Computed properties of RbTl4AgO2S (P4/mmm)

RbTl4AgO2S was modelled from Rb5AgO2Te (P4/mmm) by replacing Te by S, then replacing 80% of the Rb by Tl in an ordered pattern.

How was it computed?
Structure relaxed by r2SCAN in the program VASP. Also run on that structure: the hybrid HSE06 (VASP). Relaxed separately: PBEsol (VASP) and the machine-learned potential MACE-MPA-0.

Computing times, on virtual CPUs of a shared Intel Xeon server
Method | k-points | One run
r2SCAN (VASP) | 6×6×4 | 4.2 min on 2 CPUs
PBEsol (VASP) | 6×6×4 | 3.2 min on 1 CPU
MS0 (VASP) | 6×6×4 | 3.8 min on 2 CPUs
HSE06 (VASP) | 6×6×4 | 19 min on 16 CPUs
MACE-MPA-0 | n/a | under 1 s on 1 CPU
One run is the wall time to compute the 9-atom cell from scratch, at fixed geometry with those k-points, plus any analysis of its bands, orbitals and charges, which differs between methods. HSE06 (VASP) takes its exact exchange from every second k-point along each axis.

A machine-learned potential finds that this structure, once disturbed, distorts and gains at least 130 meV per atom. The formation energy's elemental references include the S8 molecule. HSE06 tends to make a metal's bands too wide and its moments too large, so a GGA is often nearer to measurement. The density of states is a broadened average over interpolated bands, and can be 20% or more from the value at the Fermi level itself.

Where are the atoms?
The crystal is tetragonal (P4/mmm). Its primitive cell in POSCAR format:
RbTl4AgO2S
1.0
5.1384 0 0
0 5.1384 0
0 0 9.799
O Rb Tl Ag S
2 1 4 1 1
Direct
0 0 0.294
0 0 0.706
0 0 0
0 0.5 0.2394
0 0.5 0.7606
0.5 0 0.2394
0.5 0 0.7606
0 0 0.5
0.5 0.5 0

What is known of its stability?
At 0 K, PBEsol finds a vibration that is very soft or unstable.

What does the calculation predict?
Formation energy (eV/atom): r2SCAN gives −0.458, PBEsol gives −0.359, MACE-MPA-0 gives −0.458
Volume per atom (Å³): r2SCAN gives 28.75, PBEsol gives 27.71, MACE-MPA-0 gives 30.07
Density of states within 0.4 eV of E_F (states/eV per atom): r2SCAN gives 0.15, HSE06 gives 0.10, PBEsol gives 0.15

It has no band gap in r2SCAN, and the states at the Fermi level are mainly O p. It has none in HSE06 either.